Relaxed structures: W4Ni3

The amount of Mn in W4Ni3 was varied, by putting it in place of one W atom (site 4 of 4) in cells of 28, 14 and 7 atoms. In each cell the atoms and the lattice relaxed.

W4Ni3 (Fmm2), relaxed in r2SCAN:
{"group": "Fmm2", "cell": {"a": 3.348, "b": 4.121, "c": 27.696}, "sites": [["Ni", "4a", 0, 0, 0.1347], ["Ni", "4a", 0, 0, 0.4355], ["Ni", "4a", 0, 0, 0.5723], ["W", "4a", 0, 0, 0.0053], ["W", "4a", 0, 0, 0.2841], ["W", "4a", 0, 0, 0.7018], ["W", "4a", 0, 0, 0.8663]]}

Mn substituting for W (site 4 of 4) in W4Ni3 (Fmm2), 6.25% Mn, spin-polarized, relaxed in PBE:
28
Lattice="-0.0002 4.1006 -3.3991 0.0002 -4.1006 -3.3991 -13.8879 2.051 0" pbc="T T T"
W -13.752 0.001 -5.097
Ni -10.121 0 -5.099
W -5.968 0 -5.114
Ni -11.895 2.051 -5.125
W -8.25 2.05 -5.094
W -3.717 2.051 -5.099
Ni -1.84 0 -5.021
Ni -1.817 -2.074 -3.399
W -13.824 -2.05 -3.399
Ni -10.115 -2.047 -3.399
W -5.954 -2.03 -3.399
Ni -11.89 -0.004 -3.399
W -8.253 -0.002 -3.399
Mn -3.803 0 -3.399
Ni -10.135 2.047 -3.399
W -5.954 2.03 -3.399
W -13.728 2.052 -3.399
Ni -1.817 2.075 -3.399
Ni -11.889 4.105 -3.399
W -8.248 4.103 -3.399
W -3.688 4.101 -3.399
Ni -1.84 0 -1.777
W -13.752 0.001 -1.701
Ni -10.121 0 -1.699
W -5.968 0 -1.684
Ni -11.895 2.051 -1.673
W -8.25 2.05 -1.704
W -3.717 2.051 -1.699

Mn substituting for W (site 4 of 4) in W4Ni3 (Fmm2), 6.25% Mn, spin-polarized, relaxed in r2SCAN (doubtful):
28
Lattice="0 4.0871 -3.3689 0 -4.0871 -3.3689 -13.7677 2.0435 0" pbc="T T T"
W -13.623 0.001 -5.052
Ni -10.056 -0.001 -5.056
W -5.931 0 -5.076
Ni -11.783 2.044 -5.076
W -3.684 2.044 -5.054
Ni -1.794 0 -4.994
W -8.204 2.043 -5.049
Ni -1.79 -2.077 -3.369
W -13.688 -2.043 -3.369
Ni -10.05 -2.04 -3.369
W -5.904 -2.014 -3.369
Ni -11.778 -0.007 -3.369
W -8.206 -0.002 -3.369
Mn -3.73 0 -3.369
W -13.6 2.045 -3.369
Ni -10.068 2.038 -3.369
W -5.904 2.014 -3.369
Ni -1.791 2.077 -3.369
Ni -11.777 4.095 -3.369
W -8.192 4.088 -3.369
W -3.655 4.088 -3.369
W -13.623 0.001 -1.686
Ni -10.056 -0.001 -1.682
W -5.931 0 -1.662
Ni -1.794 0 -1.744
Ni -11.783 2.044 -1.662
W -8.204 2.043 -1.688
W -3.684 2.044 -1.684

Mn substituting for W (site 4 of 4) in W4Ni3 (Fmm2), 12.5% Mn, spin-polarized, relaxed in PBE:
14
Lattice="0 0 3.4488 0 4.0257 0 -13.7594 -2.0129 0" pbc="T T T"
Ni -11.781 0 0
W -8.169 0 0
Mn -3.713 0 0
W -13.677 2.013 0
Ni -10.034 2.013 0
W -5.86 2.013 0
Ni -1.833 2.013 0
W -13.631 0 1.724
Ni -10.029 0 1.724
W -5.877 0 1.724
Ni -1.865 0 1.724
Ni -11.787 2.013 1.724
W -8.16 2.013 1.724
W -3.66 2.013 1.724

Mn substituting for W (site 4 of 4) in W4Ni3 (Fmm2), 12.5% Mn, spin-polarized, relaxed in r2SCAN (doubtful):
14
Lattice="0 0 3.4158 0 4.0276 0 -13.6408 -2.0138 0" pbc="T T T"
Ni -11.667 0 0
W -8.118 0 0
Mn -3.662 0 0
W -13.547 2.014 0
Ni -9.97 2.014 0
W -5.809 2.014 0
Ni -1.795 2.014 0
W -13.501 0 1.708
Ni -9.962 0 1.708
W -5.853 0 1.708
Ni -1.811 0 1.708
Ni -11.676 2.014 1.708
W -8.119 2.014 1.708
W -3.638 2.014 1.708

Mn substituting for W (site 4 of 4) in W4Ni3 (Fmm2), 25% Mn, spin-polarized, relaxed in PBE:
7
Lattice="0 1.8843 -1.8842 0 1.8843 1.8842 13.177 0 -1.8842" pbc="T T T"
W 0.056 1.884 -1.884
Ni 3.562 1.884 -1.884
W 7.658 1.884 -1.884
Ni 11.368 1.884 -1.884
Ni 1.871 1.884 0
W 5.365 1.884 0
Mn 9.649 1.884 0

Mn substituting for W (site 4 of 4) in W4Ni3 (Fmm2), 25% Mn, spin-polarized, relaxed in r2SCAN (doubtful):
7
Lattice="0 1.8779 -1.8779 0 1.8779 1.8779 13.1902 0 -1.8779" pbc="T T T"
W 0.098 1.878 -1.878
Ni 3.531 1.878 -1.878
W 7.598 1.878 -1.878
Ni 11.444 1.878 -1.878
Ni 1.895 1.878 0
W 5.302 1.878 0
Mn 9.703 1.878 0
